Relaxed structures: Hf4C2AsSe

Films of Hf4C2AsSe with (11-20) faces were cut to different thicknesses. Each has the bulk's composition, and bare surfaces. The in-plane lattice was held at the bulk's, and all atoms relaxed.

The (11-20) surface of Hf4C2AsSe (P-6m2), 5.1 Å film, relaxed in r2SCAN:
24
Lattice="12.4104 0 0 0 5.9442 0 0 0 16.3909" pbc="T T F"
Se 6.205 1.202 6.135
As 0 2.671 6.167
Hf 1.971 0.909 6.56
Hf 10.439 0.909 6.56
Hf 4.184 3.092 6.574
Hf 8.226 3.092 6.574
C 3.084 4.958 6.694
C 9.326 4.958 6.694
As 0 0.034 8.195
Hf 4.375 0.004 8.195
Hf 8.035 0.004 8.195
C 3.092 1.99 8.195
C 9.319 1.99 8.195
Hf 1.754 3.946 8.195
Se 6.205 3.945 8.195
Hf 10.656 3.946 8.195
C 3.084 4.958 9.696
C 9.326 4.958 9.696
Hf 1.971 0.909 9.831
Hf 10.439 0.909 9.831
Hf 4.184 3.092 9.817
Hf 8.226 3.092 9.817
As 0 2.671 10.224
Se 6.205 1.202 10.256

The (11-20) surface of Hf4C2AsSe (P-6m2), 5.1 Å film, relaxed in PBEsol:
24
Lattice="12.4096 0 0 0 5.8711 0 0 0 16.3909" pbc="T T F"
Se 6.205 1.154 6.182
As 0 2.644 6.234
Hf 1.977 0.895 6.591
Hf 10.432 0.895 6.591
Hf 4.217 3.057 6.598
Hf 8.192 3.057 6.598
C 3.097 4.897 6.686
C 9.313 4.897 6.686
As 0 0.046 8.195
Hf 4.39 0.029 8.195
Hf 8.019 0.029 8.195
C 3.101 1.972 8.195
C 9.308 1.972 8.195
Hf 1.773 3.89 8.195
Se 6.205 3.891 8.195
Hf 10.637 3.89 8.195
C 3.097 4.897 9.705
C 9.313 4.897 9.705
Hf 1.977 0.895 9.8
Hf 10.432 0.895 9.8
Hf 4.217 3.057 9.793
Hf 8.192 3.057 9.793
Se 6.205 1.154 10.209
As 0 2.644 10.157

The (11-20) surface of Hf4C2AsSe (P-6m2), 6.8 Å film, relaxed in r2SCAN:
32
Lattice="12.4104 0 0 0 5.9442 0 0 0 18.0864" pbc="T T F"
Se 6.205 1.228 6.092
As 0 2.711 6.15
Hf 1.902 0.885 6.622
Hf 10.508 0.885 6.622
Hf 4.252 3.114 6.652
Hf 8.159 3.114 6.652
C 3.1 4.952 6.656
C 9.31 4.952 6.656
Hf 1.812 3.912 8.144
Hf 10.598 3.912 8.144
As 0 5.893 8.131
Hf 4.307 0.032 8.187
Hf 8.104 0.032 8.187
C 3.07 1.975 8.161
C 9.34 1.975 8.161
Se 6.205 4.02 8.183
Hf 1.812 0.94 9.942
Hf 10.598 0.94 9.942
Se 6.205 1.047 9.904
Hf 4.307 3.004 9.899
Hf 8.104 3.004 9.899
C 3.07 4.947 9.925
C 9.34 4.947 9.925
As 0 2.921 9.956
Hf 4.252 0.142 11.434
Hf 8.159 0.142 11.434
C 3.1 1.98 11.43
C 9.31 1.98 11.43
Hf 1.902 3.857 11.464
Hf 10.508 3.857 11.464
As 0 5.683 11.936
Se 6.205 4.2 11.994

The (11-20) surface of Hf4C2AsSe (P-6m2), 6.8 Å film, relaxed in PBEsol:
32
Lattice="12.4096 0 0 0 5.8711 0 0 0 18.0864" pbc="T T F"
Se 6.205 1.16 6.171
As 0 2.697 6.254
Hf 1.921 0.883 6.642
Hf 10.489 0.883 6.642
Hf 4.262 3.061 6.673
Hf 8.148 3.061 6.673
C 3.107 4.892 6.671
C 9.303 4.892 6.671
As 0 5.839 8.137
Hf 4.326 0.037 8.19
Hf 8.083 0.037 8.19
C 3.078 1.956 8.179
C 9.332 1.956 8.179
Hf 1.824 3.872 8.157
Hf 10.586 3.872 8.157
Se 6.205 3.957 8.19
Hf 1.824 0.936 9.929
Hf 10.586 0.936 9.929
Se 6.205 1.021 9.896
As 0 2.903 9.949
Hf 4.326 2.973 9.897
Hf 8.083 2.973 9.897
C 3.078 4.892 9.908
C 9.332 4.892 9.908
Hf 4.262 0.125 11.414
Hf 8.148 0.125 11.414
C 3.107 1.956 11.415
C 9.303 1.956 11.415
Hf 1.921 3.819 11.445
Hf 10.489 3.819 11.445
As 0 5.632 11.832
Se 6.205 4.096 11.915

The (11-20) surface of Hf4C2AsSe (P-6m2), 8.5 Å film, relaxed in r2SCAN:
40
Lattice="12.4104 0 0 0 5.9442 0 0 0 19.7818" pbc="T T F"
Se 6.205 1.185 6.094
As 0 2.704 6.115
Hf 1.926 0.912 6.578
Hf 10.484 0.912 6.578
Hf 4.21 3.077 6.599
Hf 8.201 3.077 6.599
C 3.088 4.95 6.687
C 9.322 4.95 6.687
As 0 0.001 8.129
Se 6.205 3.974 8.128
Hf 4.319 0.007 8.157
Hf 8.092 0.007 8.157
C 3.086 1.988 8.16
C 9.324 1.988 8.16
Hf 1.796 3.943 8.159
Hf 10.614 3.943 8.159
Hf 1.897 0.982 9.891
Se 6.205 1.034 9.891
Hf 10.514 0.982 9.891
As 0 2.923 9.891
Hf 4.264 3.002 9.891
Hf 8.146 3.002 9.891
C 3.085 4.964 9.891
C 9.326 4.964 9.891
Hf 4.319 0.007 11.625
Hf 8.092 0.007 11.625
C 3.086 1.988 11.622
C 9.324 1.988 11.622
Hf 1.796 3.943 11.623
Hf 10.614 3.943 11.623
As 0 0.001 11.653
Se 6.205 3.974 11.654
C 3.088 4.95 13.095
C 9.322 4.95 13.095
Hf 1.926 0.912 13.204
Hf 10.484 0.912 13.204
Hf 4.21 3.077 13.183
Hf 8.201 3.077 13.183
Se 6.205 1.185 13.687
As 0 2.704 13.667

The (11-20) surface of Hf4C2AsSe (P-6m2), 8.5 Å film, relaxed in PBEsol:
40
Lattice="12.4096 0 0 0 5.8711 0 0 0 19.7818" pbc="T T F"
Se 6.205 1.142 6.158
As 0 2.672 6.212
Hf 1.937 0.901 6.622
Hf 10.472 0.901 6.622
Hf 4.236 3.042 6.64
Hf 8.174 3.042 6.64
C 3.096 4.889 6.698
C 9.313 4.889 6.698
As 0 0.01 8.151
Hf 4.332 0.015 8.18
Hf 8.077 0.015 8.18
C 3.092 1.965 8.18
C 9.317 1.965 8.18
Hf 1.813 3.895 8.18
Se 6.205 3.922 8.159
Hf 10.596 3.895 8.18
Hf 1.906 0.968 9.891
Se 6.205 1.022 9.891
Hf 10.503 0.968 9.891
As 0 2.891 9.891
Hf 4.28 2.963 9.891
Hf 8.13 2.963 9.891
C 3.088 4.902 9.891
C 9.322 4.902 9.891
As 0 0.01 11.631
Hf 4.332 0.015 11.602
Hf 8.077 0.015 11.602
C 3.092 1.965 11.602
C 9.317 1.965 11.602
Hf 1.813 3.895 11.602
Se 6.205 3.922 11.623
Hf 10.596 3.895 11.602
Hf 4.236 3.042 13.142
Hf 8.174 3.042 13.142
C 3.096 4.889 13.084
C 9.313 4.889 13.084
Hf 1.937 0.901 13.16
Hf 10.472 0.901 13.16
Se 6.205 1.142 13.624
As 0 2.672 13.57
